Relaxed structures: VCoGe

In VCoGe, every Co atom was replaced by Rh or Ir. Each began in the structure of VCoGe, and the atoms and the lattice relaxed within its symmetry.

VCoGe (F-43m), relaxed in optB86b-vdW (VASP):
{"group": "F-43m", "cell": {"a": 5.493}, "sites": [["Co", "4c", 0.25, 0.25, 0.25], ["Ge", "4b", 0, 0, 0.5], ["V", "4a", 0, 0, 0]]}

VCoGe (F-43m), relaxed in LAK (VASP):
{"group": "F-43m", "cell": {"a": 5.536}, "sites": [["Co", "4c", 0.25, 0.25, 0.25], ["Ge", "4b", 0, 0, 0.5], ["V", "4a", 0, 0, 0]]}

VRhGe (F-43m), relaxed in PBEsol (our DFT code):
{"group": "F-43m", "cell": {"a": 5.728}, "sites": [["Ge", "4b", 0, 0, 0.5], ["Rh", "4c", 0.25, 0.25, 0.25], ["V", "4a", 0, 0, 0]]}

VRhGe (F-43m), relaxed in optB86b-vdW (VASP):
{"group": "F-43m", "cell": {"a": 5.775}, "sites": [["Ge", "4b", 0, 0, 0.5], ["Rh", "4c", 0.25, 0.25, 0.25], ["V", "4a", 0, 0, 0]]}

VRhGe (F-43m), relaxed in LAK (VASP):
{"group": "F-43m", "cell": {"a": 5.826}, "sites": [["Ge", "4b", 0, 0, 0.5], ["Rh", "4c", 0.25, 0.25, 0.25], ["V", "4a", 0, 0, 0]]}

VIrGe (F-43m), relaxed in PBEsol (our DFT code):
{"group": "F-43m", "cell": {"a": 5.774}, "sites": [["Ge", "4b", 0, 0, 0.5], ["Ir", "4c", 0.25, 0.25, 0.25], ["V", "4a", 0, 0, 0]]}

VIrGe (F-43m), relaxed in optB86b-vdW (VASP):
{"group": "F-43m", "cell": {"a": 5.821}, "sites": [["Ge", "4b", 0, 0, 0.5], ["Ir", "4c", 0.25, 0.25, 0.25], ["V", "4a", 0, 0, 0]]}

VIrGe (F-43m), relaxed in LAK (VASP):
{"group": "F-43m", "cell": {"a": 5.843}, "sites": [["Ge", "4b", 0, 0, 0.5], ["Ir", "4c", 0.25, 0.25, 0.25], ["V", "4a", 0, 0, 0]]}

VIrGe (F-43m), held on the lattice of VCoGe, relaxed in r2SCAN (our DFT code):
{"group": "F-43m", "cell": {"a": 5.469}, "sites": [["Ge", "4b", 0, 0, 0.5], ["Ir", "4c", 0.25, 0.25, 0.25], ["V", "4a", 0, 0, 0]]}

VIrGe (F-43m), held on the lattice of VCoGe, relaxed in PBEsol (our DFT code):
{"group": "F-43m", "cell": {"a": 5.447}, "sites": [["Ge", "4b", 0, 0, 0.5], ["Ir", "4c", 0.25, 0.25, 0.25], ["V", "4a", 0, 0, 0]]}

VIrGe (F-43m), held on the lattice of VCoGe, relaxed in optB86b-vdW (VASP):
{"group": "F-43m", "cell": {"a": 5.493}, "sites": [["Ge", "4b", 0, 0, 0.5], ["Ir", "4c", 0.25, 0.25, 0.25], ["V", "4a", 0, 0, 0]]}

VIrGe (F-43m), held on the lattice of VCoGe, relaxed in LAK (VASP):
{"group": "F-43m", "cell": {"a": 5.536}, "sites": [["Ge", "4b", 0, 0, 0.5], ["Ir", "4c", 0.25, 0.25, 0.25], ["V", "4a", 0, 0, 0]]}
